Monoclinic Mn2SbFeO6 from first principles

The starting structure is Materials Project mp-1189105.

Method
VASP relaxed the atoms and the lattice in PBE+U, with PBE PAW potentials (O, Mn_pv, Fe_pv, Sb), a 520 eV cutoff, Gaussian smearing of 0.05 eV, U = 3.9 eV on Mn d, U = 5.3 eV on Fe d and 5×4×3 k-points along the computed cell's own vectors. r2SCAN was run once at that geometry, with no U, from the same starting spins. The spins are collinear and spin–orbit coupling is left out, so no moment has an orbital part. An atom's moment is the part within a sphere round it, so the atoms' moments needn't add up to the cell's. In a test, such moments on V to Ni lay typically 0.2 to 0.4 μB from measured ordered moments. In a test, a search of spin orders like the one below ended with antiparallel spins for three in four known antiferromagnets, and with parallel ones for seven in eight ferromagnets.

Computing times, on virtual CPUs of a shared Intel Xeon server
Method | k-points | Work | Runs | Total CPU time
PBE+U (VASP) | 5×4×3 | 1 cell of 20 atoms, relaxed | 7 | 2.1 h
r2SCAN (VASP) | 5×4×3 | 1 cell of 20 atoms, fixed geometry | 1 | 39 min
A total includes any relaxation, mostly from another method's geometry, and further runs for band edges, spin states, other properties or references, whose cells and meshes can differ.

The PBE+U formation energy is against the pure elements, each relaxed by the same method but with no U on Mn or Fe. It includes the fitted corrections of Wang et al. (2021) that the Materials Project uses: −0.687 eV for each O, −1.668 eV for each Mn and −2.256 eV for each Fe. In a test on known compounds, such values lay typically 0.05 eV per atom from measured enthalpies, and over 0.18 in one case of ten. It doesn't show whether the crystal is stable against other compounds.

Structure
The crystal is monoclinic, P21/c (No. 14), with a = 5.309 Å, b = 5.453 Å, c = 9.347 Å, β = 124.1°. These and the sites are of the conventional cell, and the computed one has 20 atoms.

Element | Site | Position | Spin moment in PBE+U (μB) | Spin moment in r2SCAN (μB)
O | 4e | 0.3714, 0.6911, 0.0604 | −0.04 | −0.05
O | 4e | 0.2542, 0.1944, 0.0687 | −0.05 | −0.05
O | 4e | 0.1239, 0.5584, 0.2459 | −0.04 | −0.04
Mn | 4e | 0.7325, 0.4505, 0.2455 | 4.62 | 4.52
Fe | 2b | 1/2, 0, 0 | −4.29 | −4.10
Sb | 2c | 0, 0, 1/2 | −0.01 | −0.02

Results
Property | Method and value
Net spin moment of the 20-atom cell | PBE+U gives 10.00 μB, r2SCAN gives 10.00 μB
Formation energy | PBE+U gives −1.911 eV/atom
Volume | PBE+U gives 11.20 Å³ per atom

In PBE+U the state given has antiparallel spins that don't cancel, and a gap at the computed k-points. Its spins started with sizes of 5 μB on Mn and 5 μB on Fe. The crystal was first relaxed from a start with parallel spins, and two other patterns of signs were then tried at that geometry. The lower lay 36 meV per atom of Fe or Mn below the first state, so it was relaxed in its turn and is the one given. The first had parallel spins, with a net moment of 30.00 μB for this cell. An order that wasn't tried may lie lower. The relaxation kept the symmetry of the atoms and their starting spins. Any distortions of under 0.02 Å were then averaged out.